MnFeCr4S8 (F-43m)

The starting structure is that of FeCr2S4 (Fd-3m), with half of the Fe replaced by Mn in one ordered arrangement.

We optimised the atoms and lattice with plane-wave PBEsol in GPAW, keeping the symmetry. For comparison we relaxed it with the machine-learned potential SevenNet-0.

Computing times, on virtual CPUs of a shared server
Method | k-points | One run
PBEsol (GPAW) | 5×5×5 | 2.6 min on 6 CPUs
SevenNet-0 | n/a | under 1 s on 1 CPU
One run is the wall time to compute the 14-atom cell from scratch, at fixed geometry with those k-points, plus any analysis of its bands, orbitals and charges, which differs between methods.

The density of states is a broadened average over interpolated bands, and can be 20% or more from the value at the Fermi level itself. The formation energy's elemental references include antiferromagnetic fcc Mn and the S8 molecule. Bulk MnFeCr4S8 was computed with parallel spins. At its relaxed geometry under PBEsol, the lower of two antiparallel starts ends about 105 meV per magnetic atom lower, so the moment, gap and stability given are not the ground state's. A review of the runs doubts the density of states, as the average over energy may be far from the value at the Fermi level itself, and can even change the other way.

The crystal is cubic (F-43m). Its primitive cell in extended XYZ format, in Å:
14
Lattice="-3.4963 4.9445 3.4963 0 0 6.9926 3.4963 4.9445 3.4963" pbc="T T T"
S -1.86 3.788 3.496
S 0 6.282 8.885
S 0 6.282 5.101
S -1.892 3.607 6.993
S 0 1.157 5.357
S 1.86 3.788 3.496
S 1.892 3.607 6.993
S 0 1.157 1.636
Cr 1.758 6.174 10.489
Cr 0 8.66 12.247
Cr 0 8.66 8.731
Cr -1.758 6.174 10.489
Mn 0 4.945 6.993
Fe 0 2.472 3.496

Formation energy (eV/atom): SevenNet-0 gives −0.654
Spin moment per atom (μB): PBEsol gives 1.45
Volume per atom (Å³): PBEsol gives 17.27, SevenNet-0 gives 17.90
Bulk modulus (GPa): SevenNet-0 gives 44
Density of states within 0.4 eV of E_F (states/eV per atom): PBEsol gives 0.51

It has no band gap in PBEsol, and the states at the Fermi level are mainly Fe d and Cr d.

At 0 K, SevenNet-0 finds no imaginary vibration at the zone centre.